Relaxed structures: Ga4Al2N3P3

In Ga4Al2N3P3, one N atom in 6 was replaced by C or As. All runs used one cell of 24 atoms, in which the atoms and the lattice relaxed.

Ga4Al2N3P3 (R3), relaxed in N12 (VASP):
{"group": "R3", "cell": {"a": 5.986, "c": 17.311}, "sites": [["Al", "3a", 0, 0, 0.318], ["Al", "3a", 0, 0, 0.6533], ["Ga", "3a", 0, 0, 0.9913], ["Ga", "9b", 0.0022, 0.3382, 0.18], ["N", "9b", 0.0123, 0.3349, 0.293], ["P", "3a", 0, 0, 0.1253], ["P", "3a", 0, 0, 0.4536], ["P", "3a", 0, 0, 0.7893]]}

C substituting for N in Ga4Al2N3P3 (R3), 1 in 6, relaxed in r2SCAN (VASP):
24
Lattice="-3.0001 5.1767 -0.0013 2.9842 5.1675 -0.0021 0.0069 -3.4442 -11.8232" pbc="T T T"
Ga 0.003 6.892 -11.652
Al 0.004 0.012 -11.581
Al -0.009 3.448 -11.568
N -0.933 1.726 -11.077
N 1.963 3.505 -11.121
N -1.036 5.124 -11.111
Ga 2.001 3.456 -9.154
Ga -0.992 1.722 -9.093
Ga -1.012 5.182 -9.146
P 0.016 -0.013 -8.071
P 0.015 3.477 -8.105
P -0.026 6.906 -8.1
Ga -0.028 3.405 -5.707
Al -0.027 6.897 -5.664
Al 0.007 -0.015 -5.648
C -1.024 1.688 -5.208
N 2.05 3.439 -5.183
N -1.037 5.227 -5.188
Ga -1.016 1.741 -3.249
Ga 1.986 3.433 -3.229
Ga -0.994 5.184 -3.236
P 0 0.013 -2.166
P -0.007 3.457 -2.143
P -0.008 6.901 -2.121

C substituting for N in Ga4Al2N3P3 (R3), 1 in 6, relaxed in PBEsol (VASP):
24
Lattice="-2.9885 5.1621 -0.0024 2.9766 5.1552 -0.0035 0.0063 -3.4324 -11.817" pbc="T T T"
Al 0.005 0.015 -11.568
Al -0.008 3.441 -11.556
Ga 0.006 6.876 -11.649
N -0.942 1.723 -11.073
N 1.965 3.488 -11.122
N -1.025 5.123 -11.11
Ga 2 3.447 -9.162
Ga -1.005 5.174 -9.152
Ga -0.991 1.72 -9.096
P 0.016 -0.012 -8.063
P 0.018 3.472 -8.099
P -0.025 6.891 -8.086
Ga -0.023 3.404 -5.702
Al -0.024 6.879 -5.656
Al 0.007 -0.015 -5.638
C -1.014 1.695 -5.209
N 2.032 3.432 -5.184
N -1.024 5.202 -5.189
Ga -1.011 1.741 -3.255
Ga 1.978 3.424 -3.234
Ga -0.986 5.168 -3.242
P -0.001 0.015 -2.167
P -0.007 3.447 -2.135
P -0.005 6.883 -2.119

C substituting for N in Ga4Al2N3P3 (R3), 1 in 6, relaxed in N12 (VASP):
24
Lattice="-2.9749 5.1313 -0.0019 2.9571 5.121 -0.003 0.0082 -3.412 -11.7283" pbc="T T T"
Ga -0.004 6.834 -11.574
Al 0.005 0.012 -11.495
Al -0.009 3.423 -11.462
N -0.925 1.71 -11.003
N 1.947 3.478 -11.043
N -1.031 5.082 -11.021
Ga 1.99 3.428 -9.1
Ga -1.009 5.139 -9.068
Ga -0.982 1.703 -9.041
P 0.01 -0.012 -7.985
P 0.02 3.444 -8.04
P -0.023 6.851 -8.025
Ga -0.024 3.384 -5.658
Al 0.009 -0.019 -5.586
Al -0.033 6.837 -5.621
C -1.018 1.676 -5.197
N 2.032 3.406 -5.133
N -1.027 5.183 -5.139
Ga -1.016 1.729 -3.257
Ga 1.971 3.391 -3.191
Ga -0.98 5.142 -3.196
P -0.007 0.024 -2.156
P -0.013 3.413 -2.119
P 0.006 6.839 -2.082

As substituting for N in Ga4Al2N3P3 (R3), 1 in 6, relaxed in r2SCAN (VASP):
24
Lattice="-3.0976 5.3392 -0.0008 3.0658 5.3208 0.001 0.0072 -3.5535 -11.7901" pbc="T T T"
Ga 0.017 7.05 -11.606
Al 0.007 0.029 -11.526
Al -0.043 3.546 -11.513
N 1.999 3.629 -11.133
N -1.086 5.265 -11.084
N -0.955 1.773 -10.987
Ga 2.052 3.553 -9.176
Ga -1.061 5.334 -9.127
Ga -1.031 1.767 -8.984
P 0.028 3.607 -8.161
P 0.018 -0.055 -8.11
P -0.084 7.119 -8.149
Ga 0.148 3.811 -5.811
Al -0.373 7.105 -5.769
Al 0.175 -0.314 -5.747
As -1.042 1.758 -5.201
N 2.094 3.525 -5.176
N -1.073 5.366 -5.195
Ga 2.037 3.535 -3.159
Ga -1.03 5.345 -3.185
Ga -1.051 1.81 -2.826
P 0.034 -0.035 -2.162
P 0.02 3.641 -2.12
P -0.102 7.111 -2.1

As substituting for N in Ga4Al2N3P3 (R3), 1 in 6, relaxed in PBEsol (VASP):
24
Lattice="-3.0917 5.3285 -0.0023 3.0602 5.3103 -0.001 0.0079 -3.5425 -11.7736" pbc="T T T"
Ga 0.018 7.043 -11.588
Al 0.01 0.032 -11.499
Al -0.041 3.54 -11.488
N 2.005 3.611 -11.129
N -1.077 5.265 -11.075
N -0.96 1.771 -10.968
Ga 2.052 3.545 -9.178
Ga -1.055 5.329 -9.126
Ga -1.029 1.765 -8.973
P 0.033 3.604 -8.152
P 0.021 -0.054 -8.099
P -0.082 7.111 -8.132
Ga 0.153 3.815 -5.806
Al -0.385 7.09 -5.759
Al 0.18 -0.326 -5.734
As -1.038 1.759 -5.205
N 2.077 3.519 -5.168
N -1.064 5.346 -5.188
Ga 2.027 3.532 -3.166
Ga -1.029 5.337 -3.191
Ga -1.051 1.813 -2.823
P 0.034 -0.033 -2.161
P 0.022 3.645 -2.111
P -0.109 7.102 -2.097

As substituting for N in Ga4Al2N3P3 (R3), 1 in 6, relaxed in N12 (VASP):
24
Lattice="-3.0787 5.3031 -0.001 3.0422 5.282 0 0.0104 -3.5272 -11.6784" pbc="T T T"
Ga 0.015 6.99 -11.5
Al 0.01 0.027 -11.409
Al -0.042 3.523 -11.39
N 1.985 3.61 -11.03
N -1.083 5.227 -10.978
N -0.944 1.757 -10.889
Ga 2.043 3.531 -9.092
Ga -1.056 5.304 -9.039
Ga -1.024 1.752 -8.91
P 0.027 3.58 -8.095
P -0.079 7.075 -8.061
P 0.018 -0.049 -8.021
Ga 0.144 3.785 -5.771
Al 0.176 -0.32 -5.689
Al -0.379 7.051 -5.716
As -1.039 1.74 -5.159
N 2.077 3.494 -5.139
N -1.068 5.327 -5.149
Ga -1.021 5.314 -3.157
Ga 2.019 3.509 -3.145
Ga -1.047 1.808 -2.789
P 0.034 -0.034 -2.148
P 0.026 3.627 -2.087
P -0.11 7.07 -2.065
